Relaxed structures: In2Ga3Sc3N8

In In2Ga3Sc3N8, a fraction x of the Ga atoms was replaced by As. Every composition used one cell of 16 atoms with 3 of these sites, and the atoms and the lattice relaxed.

In2Ga2AsSc3N8 (Pm), unstable to distortion according to a learned potential, relaxed in PBEsol (VASP):
{"group": "Pm", "cell": {"a": 6.127, "b": 3.493, "c": 10.149, "beta": 90.35}, "sites": [["As", "1b", 0.1791, 0.5, 0.7501], ["Ga", "1a", 0.6793, 0, 0.2657], ["Ga", "1b", 0.506, 0.5, 0.4973], ["In", "1a", 0.9948, 0, 0.9909], ["In", "1b", 0.4955, 0.5, 0.0151], ["N", "1a", 0.646, 0, 0.5447], ["N", "1a", 0.6725, 0, 0.0699], ["N", "1a", 0.9907, 0, 0.7594], ["N", "1a", 0.991, 0, 0.3192], ["N", "1b", 0.156, 0.5, 0.0626], ["N", "1b", 0.1952, 0.5, 0.5602], ["N", "1b", 0.5019, 0.5, 0.8008], ["N", "1b", 0.5142, 0.5, 0.3049], ["Sc", "1a", 0.6528, 0, 0.7465], ["Sc", "1a", 0.9969, 0, 0.5282], ["Sc", "1b", 0.1616, 0.5, 0.2684]]}

In2GaAs2Sc3N8 (Pm), unstable to distortion according to a learned potential, relaxed in PBEsol (VASP):
{"group": "Pm", "cell": {"a": 6.282, "b": 3.506, "c": 10.209, "beta": 91.2}, "sites": [["As", "1a", 0.6643, 0, 0.735], ["As", "1b", 0.1786, 0.5, 0.2471], ["Ga", "1b", 0.5083, 0.5, 0.5021], ["In", "1a", 0.9827, 0, 0.0092], ["In", "1b", 0.4779, 0.5, 0.9923], ["N", "1a", 0.0425, 0, 0.667], ["N", "1a", 0.6526, 0, 0.9302], ["N", "1a", 0.6542, 0, 0.4607], ["N", "1a", 0.9835, 0, 0.2366], ["N", "1b", 0.1426, 0.5, 0.9406], ["N", "1b", 0.2065, 0.5, 0.432], ["N", "1b", 0.5011, 0.5, 0.699], ["N", "1b", 0.5045, 0.5, 0.2022], ["Sc", "1a", 0.014, 0, 0.4702], ["Sc", "1a", 0.6541, 0, 0.2591], ["Sc", "1b", 0.1662, 0.5, 0.7332]]}

In2As3Sc3N8 (Pm), relaxed in r2SCAN (VASP):
{"group": "Pm", "cell": {"a": 6.629, "b": 3.224, "c": 11.413, "beta": 95.8}, "sites": [["As", "1a", 0.6995, 0, 0.7641], ["As", "1b", 0.1254, 0.5, 0.2683], ["As", "1b", 0.4733, 0.5, 0.5315], ["In", "1a", 0.011, 0, 0.9946], ["In", "1b", 0.4994, 0.5, 0.0036], ["N", "1a", 0.007, 0, 0.1822], ["N", "1a", 0.1227, 0, 0.6507], ["N", "1a", 0.6249, 0, 0.4991], ["N", "1a", 0.6744, 0, 0.923], ["N", "1b", 0.18, 0.5, 0.929], ["N", "1b", 0.5328, 0.5, 0.7085], ["N", "1b", 0.5807, 0.5, 0.18], ["N", "1b", 0.9388, 0.5, 0.3789], ["Sc", "1a", 0.7065, 0, 0.261], ["Sc", "1a", 0.9467, 0, 0.4985], ["Sc", "1b", 0.2104, 0.5, 0.7433]]}

In2As3Sc3N8 (Pm), relaxed in PBEsol (VASP):
{"group": "Pm", "cell": {"a": 6.668, "b": 3.236, "c": 10.965, "beta": 93.88}, "sites": [["As", "1a", 0.6999, 0, 0.7469], ["As", "1b", 0.1216, 0.5, 0.2752], ["As", "1b", 0.4501, 0.5, 0.5175], ["In", "1a", 0.0215, 0, 0.9956], ["In", "1b", 0.5155, 0.5, 0.0023], ["N", "1a", 0.0043, 0, 0.189], ["N", "1a", 0.1284, 0, 0.6553], ["N", "1a", 0.6004, 0, 0.4773], ["N", "1a", 0.6946, 0, 0.9158], ["N", "1b", 0.1974, 0.5, 0.9346], ["N", "1b", 0.5333, 0.5, 0.7008], ["N", "1b", 0.585, 0.5, 0.1848], ["N", "1b", 0.9334, 0.5, 0.3933], ["Sc", "1a", 0.6999, 0, 0.2702], ["Sc", "1a", 0.9256, 0, 0.5127], ["Sc", "1b", 0.2223, 0.5, 0.7449]]}
